Relaxed structures: Pd2B

In Pd2B, one B atom in 8 was replaced by N or P. All runs used one cell of 24 atoms, in which the atoms and the lattice relaxed.

Pd2B (Pnnm), relaxed in HISS:
{"group": "Pnnm", "cell": {"a": 4.714, "b": 5.107, "c": 3.107}, "sites": [["B", "2a", 0, 0, 0], ["Pd", "4g", 0.2432, 0.1569, 0.5]]}

N substituting for B in Pd2B (Pnnm), 1 in 8, relaxed in r2SCAN:
{"group": "C2/m", "cell": {"a": 9.251, "b": 12.618, "c": 6.974, "beta": 131.51}, "sites": [["B", "2b", 0, 0.5, 0], ["B", "4g", 0, 0.2507, 0], ["B", "4h", 0, 0.1241, 0.5], ["B", "4h", 0, 0.3744, 0.5], ["N", "2a", 0, 0, 0], ["Pd", "4i", 0.0328, 0, 0.3329], ["Pd", "4i", 0.0465, 0.5, 0.344], ["Pd", "8j", 0.0427, 0.2498, 0.3412], ["Pd", "8j", 0.2012, 0.3742, 0.157], ["Pd", "8j", 0.204, 0.1241, 0.1668]]}

N substituting for B in Pd2B (Pnnm), 1 in 8, relaxed in PBEsol:
{"group": "C2/m", "cell": {"a": 9.221, "b": 12.486, "c": 6.928, "beta": 131.68}, "sites": [["B", "2b", 0, 0.5, 0], ["B", "4g", 0, 0.2507, 0], ["B", "4h", 0, 0.1242, 0.5], ["B", "4h", 0, 0.3745, 0.5], ["N", "2a", 0, 0, 0], ["Pd", "4i", 0.0354, 0, 0.3334], ["Pd", "4i", 0.0474, 0.5, 0.3439], ["Pd", "8j", 0.0442, 0.2499, 0.3417], ["Pd", "8j", 0.2024, 0.3742, 0.1565], ["Pd", "8j", 0.2042, 0.1237, 0.1657]]}

N substituting for B in Pd2B (Pnnm), 1 in 8, relaxed in HSE06:
{"group": "C2/m", "cell": {"a": 9.275, "b": 12.49, "c": 6.97, "beta": 131.69}, "sites": [["B", "2b", 0, 0.5, 0], ["B", "4g", 0, 0.2511, 0], ["B", "4h", 0, 0.1243, 0.5], ["B", "4h", 0, 0.3745, 0.5], ["N", "2a", 0, 0, 0], ["Pd", "4i", 0.0324, 0, 0.3324], ["Pd", "4i", 0.0451, 0.5, 0.3427], ["Pd", "8j", 0.0421, 0.2501, 0.3411], ["Pd", "8j", 0.2012, 0.374, 0.1578], ["Pd", "8j", 0.2025, 0.1235, 0.1664]]}

N substituting for B in Pd2B (Pnnm), 1 in 8, relaxed in HISS:
{"group": "C2/m", "cell": {"a": 9.251, "b": 12.439, "c": 6.959, "beta": 131.63}, "sites": [["B", "2b", 0, 0.5, 0], ["B", "4g", 0, 0.2511, 0], ["B", "4h", 0, 0.1243, 0.5], ["B", "4h", 0, 0.3746, 0.5], ["N", "2a", 0, 0, 0], ["Pd", "4i", 0.031, 0, 0.3314], ["Pd", "4i", 0.0444, 0.5, 0.3422], ["Pd", "8j", 0.0416, 0.2502, 0.341], ["Pd", "8j", 0.201, 0.3739, 0.1585], ["Pd", "8j", 0.2019, 0.1233, 0.1664]]}

P substituting for B in Pd2B (Pnnm), 1 in 8, relaxed in r2SCAN:
{"group": "C2/m", "cell": {"a": 9.151, "b": 12.816, "c": 7.047, "beta": 130.4}, "sites": [["B", "2b", 0, 0.5, 0], ["B", "4g", 0, 0.2579, 0], ["B", "4h", 0, 0.1258, 0.5], ["B", "4h", 0, 0.3725, 0.5], ["P", "2a", 0, 0, 0], ["Pd", "4i", 0.1929, 0.5, 0.6339], ["Pd", "4i", 0.1994, 0, 0.6687], ["Pd", "8j", 0.0416, 0.3775, 0.8379], ["Pd", "8j", 0.0425, 0.136, 0.8349], ["Pd", "8j", 0.2023, 0.2494, 0.6603]]}

P substituting for B in Pd2B (Pnnm), 1 in 8, relaxed in PBEsol:
{"group": "C2/m", "cell": {"a": 9.098, "b": 12.693, "c": 7.003, "beta": 130.51}, "sites": [["B", "2b", 0, 0.5, 0], ["B", "4g", 0, 0.2579, 0], ["B", "4h", 0, 0.1276, 0.5], ["B", "4h", 0, 0.3742, 0.5], ["P", "2a", 0, 0, 0], ["Pd", "4i", 0.0311, 0.5, 0.3306], ["Pd", "4i", 0.0622, 0, 0.3684], ["Pd", "8j", 0.0433, 0.2507, 0.3395], ["Pd", "8j", 0.2052, 0.3776, 0.1615], ["Pd", "8j", 0.2085, 0.1361, 0.1652]]}

P substituting for B in Pd2B (Pnnm), 1 in 8, relaxed in HSE06:
{"group": "C2/m", "cell": {"a": 9.24, "b": 12.666, "c": 7.044, "beta": 130.91}, "sites": [["B", "2b", 0, 0.5, 0], ["B", "4g", 0, 0.2579, 0], ["B", "4h", 0, 0.126, 0.5], ["B", "4h", 0, 0.3725, 0.5], ["P", "2a", 0, 0, 0], ["Pd", "4i", 0.1926, 0.5, 0.637], ["Pd", "4i", 0.1991, 0, 0.6653], ["Pd", "8j", 0.0411, 0.1353, 0.8338], ["Pd", "8j", 0.0419, 0.3773, 0.8389], ["Pd", "8j", 0.2021, 0.2496, 0.6612]]}

P substituting for B in Pd2B (Pnnm), 1 in 8, relaxed in HISS:
{"group": "C2/m", "cell": {"a": 9.228, "b": 12.61, "c": 7.033, "beta": 130.91}, "sites": [["B", "2b", 0, 0.5, 0], ["B", "4g", 0, 0.258, 0], ["B", "4h", 0, 0.126, 0.5], ["B", "4h", 0, 0.3724, 0.5], ["P", "2a", 0, 0, 0], ["Pd", "4i", 0.1927, 0.5, 0.6394], ["Pd", "4i", 0.1988, 0, 0.6647], ["Pd", "8j", 0.0409, 0.135, 0.834], ["Pd", "8j", 0.0412, 0.3773, 0.8386], ["Pd", "8j", 0.2017, 0.2496, 0.6611]]}
